Relaxed structures: LaBiAl2O6

Hydrostatic pressure was applied to LaBiAl2O6. The atoms and the lattice relaxed at each pressure.

LaBiAl2O6 (P42/mcm), at 4 GPa, relaxed in PBEsol:
{"group": "P4_2/mcm", "cell": {"a": 5.274, "c": 7.572}, "sites": [["Al", "4f", 0, 0.5, 0], ["Bi", "2b", 0, 0, 0.25], ["La", "2d", 0.5, 0.5, 0.25], ["O", "4e", 0, 0.5, 0.25], ["O", "4i", 0.2886, 0.2886, 0], ["O", "4j", 0.2119, 0.2119, 0.5]]}

LaBiAl2O6 (P42/mcm), at 8 GPa, relaxed in PBEsol:
{"group": "P4_2/mcm", "cell": {"a": 5.242, "c": 7.527}, "sites": [["Al", "4f", 0, 0.5, 0], ["Bi", "2b", 0, 0, 0.25], ["La", "2d", 0.5, 0.5, 0.25], ["O", "4e", 0, 0.5, 0.25], ["O", "4i", 0.2871, 0.2871, 0], ["O", "4j", 0.2131, 0.2131, 0.5]]}

LaBiAl2O6 (P42/mcm), at 12 GPa, relaxed in PBEsol:
{"group": "P4_2/mcm", "cell": {"a": 5.213, "c": 7.484}, "sites": [["Al", "4f", 0, 0.5, 0], ["Bi", "2b", 0, 0, 0.25], ["La", "2d", 0.5, 0.5, 0.25], ["O", "4e", 0, 0.5, 0.25], ["O", "4i", 0.2857, 0.2857, 0], ["O", "4j", 0.2144, 0.2144, 0.5]]}

LaBiAl2O6 (P42/mcm), at 16 GPa, relaxed in PBEsol:
{"group": "P4_2/mcm", "cell": {"a": 5.186, "c": 7.444}, "sites": [["Al", "4f", 0, 0.5, 0], ["Bi", "2b", 0, 0, 0.25], ["La", "2d", 0.5, 0.5, 0.25], ["O", "4e", 0, 0.5, 0.25], ["O", "4i", 0.2843, 0.2843, 0], ["O", "4j", 0.2157, 0.2157, 0.5]]}
